Orthorhombic Mo5RuCuAl from first principles

This crystal was derived from Mo5RuPtAl (Pmm2; itself made from Mo3Al by substitution) by replacing Pt by Cu.

How was it computed?
We optimised the atoms and lattice with plane-wave PBEsol, keeping the symmetry. For comparison we relaxed it with the hybrid HSE06.

Computing times, on virtual CPUs of a shared AMD EPYC server
Method | k-points | One run
PBEsol | 7×7×7 | 50 s on 1 CPU
r2SCAN | 7×7×7 | 84 s on 1 CPU
HSE06 | 6×6×6 | 75 s on 4 CPUs
HISS | 6×6×6 | 83 s on 4 CPUs
One run is the wall time to compute the 8-atom cell from scratch, at fixed geometry with those k-points, plus any analysis of its bands, orbitals and charges, which differs between methods.

The resistivity is only the part that phonons cause in a perfect, ordered crystal, by the Boltzmann equation with harmonic phonons and no thermal expansion. In tests, half of 74 compounds measured 1.1 to 2 times r2SCAN's value, or 1.2 to 2.1 times PBEsol's, in part from their defects. A quarter measured more, carbides often several times as much, and a few about a third less than was computed. The mean over directions is the inverse of the mean conductivity, and is near a polycrystal's value. HSE06 tends to make a metal's bands too wide and its moments too large, so a GGA is often nearer to measurement.

Where are the atoms?
data_Mo5RuCuAl
_symmetry_space_group_name_H-M 'Pmm2'
_symmetry_Int_Tables_number 25
_cell_length_a 4.842
_cell_length_b 4.864
_cell_length_c 4.885
_cell_angle_alpha 90
_cell_angle_beta 90
_cell_angle_gamma 90
loop_
_atom_site_label
_atom_site_fract_x
_atom_site_fract_y
_atom_site_fract_z
Al1 0 0 0.0068
Mo1 0.2502 0.5 0.9992
Mo2 0 0.2508 0.5046
Mo3 0.5 0 0.7442
Ru1 0.5 0 0.246
Cu1 0.5 0.5 0.4953

What does the calculation predict?
Formation energy (eV/atom): PBEsol gives −0.062, HSE06 gives −0.029
Volume per atom (Å³): PBEsol gives 14.38, HSE06 gives 14.42
Resistivity from phonons at 300 K (mean over directions), in μΩ cm: PBEsol gives 38.3
Bulk modulus (GPa): PBEsol gives 253

It has no band gap in PBEsol, and the states at the Fermi level are mainly Mo d. It has none in HSE06 or HISS either.

What is known of its stability?
At 0 K, PBEsol finds no imaginary vibration in a supercell of 216 atoms.